Relaxed structures: In3AlAs3Sb

In In3AlAs3Sb, every Sb atom was replaced by N, P or Bi. Each began in the structure of In3AlAs3Sb, and the atoms and the lattice relaxed within its symmetry.

In3AlAs3Sb (R3m), relaxed in r2SCAN (our DFT code):
{"group": "R3m", "cell": {"a": 4.318, "c": 42.584}, "sites": [["Al", "3a", 0, 0, 0.1838], ["As", "3a", 0, 0, 0.0014], ["As", "3a", 0, 0, 0.5009], ["As", "3a", 0, 0, 0.7509], ["In", "3a", 0, 0, 0.4384], ["In", "3a", 0, 0, 0.6888], ["In", "3a", 0, 0, 0.9397], ["Sb", "3a", 0, 0, 0.2462]]}

In3AlAs3Sb (R3m), relaxed in MS0 (VASP):
{"group": "R3m", "cell": {"a": 4.318, "c": 42.633}, "sites": [["Al", "3a", 0, 0, 0.816], ["As", "3a", 0, 0, 0.2493], ["As", "3a", 0, 0, 0.4991], ["As", "3a", 0, 0, 0.9987], ["In", "3a", 0, 0, 0.0603], ["In", "3a", 0, 0, 0.3114], ["In", "3a", 0, 0, 0.5618], ["Sb", "3a", 0, 0, 0.7533]]}

In3AlAs3Sb (R3m), relaxed in HSE06 (our DFT code):
{"group": "R3m", "cell": {"a": 4.318, "c": 42.553}, "sites": [["Al", "3a", 0, 0, 0.1839], ["As", "3a", 0, 0, 0.0013], ["As", "3a", 0, 0, 0.5009], ["As", "3a", 0, 0, 0.7509], ["In", "3a", 0, 0, 0.4384], ["In", "3a", 0, 0, 0.6887], ["In", "3a", 0, 0, 0.9396], ["Sb", "3a", 0, 0, 0.2463]]}

In3AlAs3Sb (R3m), relaxed in HISS (our DFT code):
{"group": "R3m", "cell": {"a": 4.291, "c": 42.267}, "sites": [["Al", "3a", 0, 0, 0.1838], ["As", "3a", 0, 0, 0.0014], ["As", "3a", 0, 0, 0.5008], ["As", "3a", 0, 0, 0.7508], ["In", "3a", 0, 0, 0.4383], ["In", "3a", 0, 0, 0.6887], ["In", "3a", 0, 0, 0.9397], ["Sb", "3a", 0, 0, 0.2464]]}

In3AlAs3Sb (R3m), relaxed in LDA (CP2K):
{"group": "R3m", "cell": {"a": 4.275, "c": 42.095}, "sites": [["Al", "3a", 0, 0, 0.1837], ["As", "3a", 0, 0, 0.0013], ["As", "3a", 0, 0, 0.5011], ["As", "3a", 0, 0, 0.7509], ["In", "3a", 0, 0, 0.4385], ["In", "3a", 0, 0, 0.6887], ["In", "3a", 0, 0, 0.9396], ["Sb", "3a", 0, 0, 0.2462]]}

In3AlAs3N (R3m), relaxed in r2SCAN (our DFT code):
{"group": "R3m", "cell": {"a": 4.05, "c": 39.674}, "sites": [["Al", "3a", 0, 0, 0.198], ["As", "3a", 0, 0, 0.5102], ["As", "3a", 0, 0, 0.7507], ["As", "3a", 0, 0, 0.9917], ["In", "3a", 0, 0, 0.4442], ["In", "3a", 0, 0, 0.6848], ["In", "3a", 0, 0, 0.9255], ["N", "3a", 0, 0, 0.2449]]}

In3AlAs3N (R3m), relaxed in PBEsol (our DFT code):
{"group": "R3m", "cell": {"a": 4.034, "c": 39.625}, "sites": [["Al", "3a", 0, 0, 0.1981], ["As", "3a", 0, 0, 0.5102], ["As", "3a", 0, 0, 0.7505], ["As", "3a", 0, 0, 0.9916], ["In", "3a", 0, 0, 0.4443], ["In", "3a", 0, 0, 0.6849], ["In", "3a", 0, 0, 0.9252], ["N", "3a", 0, 0, 0.2452]]}

In3AlAs3N (R3m), relaxed in HSE06 (our DFT code):
{"group": "R3m", "cell": {"a": 4.05, "c": 39.598}, "sites": [["Al", "3a", 0, 0, 0.1981], ["As", "3a", 0, 0, 0.5102], ["As", "3a", 0, 0, 0.7507], ["As", "3a", 0, 0, 0.9917], ["In", "3a", 0, 0, 0.444], ["In", "3a", 0, 0, 0.6848], ["In", "3a", 0, 0, 0.9255], ["N", "3a", 0, 0, 0.245]]}

In3AlAs3N (R3m), relaxed in LDA (CP2K):
{"group": "R3m", "cell": {"a": 4.006, "c": 39.363}, "sites": [["Al", "3a", 0, 0, 0.802], ["As", "3a", 0, 0, 0.0085], ["As", "3a", 0, 0, 0.2494], ["As", "3a", 0, 0, 0.4897], ["In", "3a", 0, 0, 0.0748], ["In", "3a", 0, 0, 0.3151], ["In", "3a", 0, 0, 0.5556], ["N", "3a", 0, 0, 0.755]]}

In3AlAs3P (R3m), relaxed in r2SCAN (our DFT code):
{"group": "R3m", "cell": {"a": 4.206, "c": 41.248}, "sites": [["Al", "3a", 0, 0, 0.1892], ["As", "3a", 0, 0, 0.5048], ["As", "3a", 0, 0, 0.7509], ["As", "3a", 0, 0, 0.9974], ["In", "3a", 0, 0, 0.4406], ["In", "3a", 0, 0, 0.687], ["In", "3a", 0, 0, 0.9336], ["P", "3a", 0, 0, 0.2465]]}

In3AlAs3P (R3m), relaxed in HSE06 (our DFT code):
{"group": "R3m", "cell": {"a": 4.206, "c": 41.229}, "sites": [["Al", "3a", 0, 0, 0.1893], ["As", "3a", 0, 0, 0.5048], ["As", "3a", 0, 0, 0.7509], ["As", "3a", 0, 0, 0.9974], ["In", "3a", 0, 0, 0.4406], ["In", "3a", 0, 0, 0.687], ["In", "3a", 0, 0, 0.9335], ["P", "3a", 0, 0, 0.2466]]}

In3AlAs3P (R3m), relaxed in LDA (CP2K):
{"group": "R3m", "cell": {"a": 4.165, "c": 40.824}, "sites": [["Al", "3a", 0, 0, 0.1891], ["As", "3a", 0, 0, 0.5049], ["As", "3a", 0, 0, 0.7509], ["As", "3a", 0, 0, 0.9974], ["In", "3a", 0, 0, 0.4406], ["In", "3a", 0, 0, 0.687], ["In", "3a", 0, 0, 0.9335], ["P", "3a", 0, 0, 0.2465]]}

In3AlAs3Bi (R3m), relaxed in r2SCAN (our DFT code):
{"group": "R3m", "cell": {"a": 4.342, "c": 43.067}, "sites": [["Al", "3a", 0, 0, 0.1821], ["As", "3a", 0, 0, 0.0025], ["As", "3a", 0, 0, 0.4999], ["As", "3a", 0, 0, 0.7509], ["Bi", "3a", 0, 0, 0.2457], ["In", "3a", 0, 0, 0.4379], ["In", "3a", 0, 0, 0.6894], ["In", "3a", 0, 0, 0.9416]]}

In3AlAs3Bi (R3m), relaxed in MS0 (VASP):
{"group": "R3m", "cell": {"a": 4.338, "c": 43.136}, "sites": [["Al", "3a", 0, 0, 0.8177], ["As", "3a", 0, 0, 0.2492], ["As", "3a", 0, 0, 0.5001], ["As", "3a", 0, 0, 0.9976], ["Bi", "3a", 0, 0, 0.754], ["In", "3a", 0, 0, 0.0586], ["In", "3a", 0, 0, 0.3106], ["In", "3a", 0, 0, 0.5622]]}

In3AlAs3Bi (R3m), relaxed in HSE06 (our DFT code):
{"group": "R3m", "cell": {"a": 4.341, "c": 43.023}, "sites": [["Al", "3a", 0, 0, 0.1823], ["As", "3a", 0, 0, 0.0024], ["As", "3a", 0, 0, 0.4999], ["As", "3a", 0, 0, 0.7509], ["Bi", "3a", 0, 0, 0.2458], ["In", "3a", 0, 0, 0.4379], ["In", "3a", 0, 0, 0.6893], ["In", "3a", 0, 0, 0.9414]]}

In3AlAs3Bi (R3m), relaxed in HISS (our DFT code):
{"group": "R3m", "cell": {"a": 4.314, "c": 42.708}, "sites": [["Al", "3a", 0, 0, 0.8176], ["As", "3a", 0, 0, 0.2492], ["As", "3a", 0, 0, 0.5002], ["As", "3a", 0, 0, 0.9976], ["Bi", "3a", 0, 0, 0.754], ["In", "3a", 0, 0, 0.0587], ["In", "3a", 0, 0, 0.3107], ["In", "3a", 0, 0, 0.5622]]}

In3AlAs3Bi (R3m), relaxed in LDA (CP2K):
{"group": "R3m", "cell": {"a": 4.295, "c": 42.584}, "sites": [["Al", "3a", 0, 0, 0.182], ["As", "3a", 0, 0, 0.0025], ["As", "3a", 0, 0, 0.5001], ["As", "3a", 0, 0, 0.7509], ["Bi", "3a", 0, 0, 0.2457], ["In", "3a", 0, 0, 0.438], ["In", "3a", 0, 0, 0.6894], ["In", "3a", 0, 0, 0.9415]]}
